Crystal record: TiNi5 (F-43m)

This crystal was modelled from ZrNi5 (F-43m) by replacing Zr by Ti.

Method
The geometry is from LDA (our DFT code, 420 eV cutoff) under symmetry constraints. Values from the machine-learned potential MACE-MPA-0, r2SCAN+rVV10 (our DFT code) and PBEsol (VASP) follow a separate relaxation.

Computing times, on virtual CPUs of a shared Intel Xeon (Granite Rapids) server
Method | k-points | One run
LDA (our DFT code) | 11×11×11 | 72 s on 1 CPU
PBEsol (VASP) | 11×11×11 | not given
r2SCAN+rVV10 (our DFT code) | 11×11×11 | 74 s on 1 CPU
MACE-MPA-0 | n/a | under 1 s on 1 CPU
One run is the wall time to compute the 6-atom cell from scratch, at fixed geometry with those k-points, plus any analysis of its bands, orbitals and charges, which differs between methods.

The density of states is a broadened average over interpolated bands, and can be 20% or more from the value at the Fermi level itself. The properties listed below are for a state with no moment on Ni.

Properties
Property | Method and value
Formation energy (eV/atom) | LDA gives −0.261, MACE-MPA-0 gives −0.225, r2SCAN+rVV10 gives −0.199, PBEsol gives −0.245
Volume per atom (Å³) | LDA gives 10.95, MACE-MPA-0 gives 11.87, r2SCAN+rVV10 gives 11.30, PBEsol gives 11.31
Bulk modulus (GPa) | LDA gives 237, MACE-MPA-0 gives 193
Density of states at E_F (states/eV per atom) | LDA gives 1.04, r2SCAN+rVV10 gives 0.97, PBEsol gives 1.09
Shear modulus (GPa) | LDA gives 113, MACE-MPA-0 gives 88
Debye temperature from elasticity (K) | LDA gives 542, MACE-MPA-0 gives 484
Highest phonon at Γ (cm⁻¹) | LDA gives 480, MACE-MPA-0 gives 395

It has no band gap in LDA, and the states at the Fermi level are mainly Ni d.

Stability
At 0 K, LDA finds no imaginary vibration at the zone centre.

Structure
The crystal is cubic (F-43m). Its primitive cell in fractional coordinates:
a, b, c = 4.529, 4.529, 4.529 Å; α, β, γ = 60°, 60°, 60°
Ni 0.75 0.75 0.75
Ni 0.3756 0.8732 0.3756
Ni 0.3756 0.3756 0.8732
Ni 0.8732 0.3756 0.3756
Ni 0.3756 0.3756 0.3756
Ti 0 0 0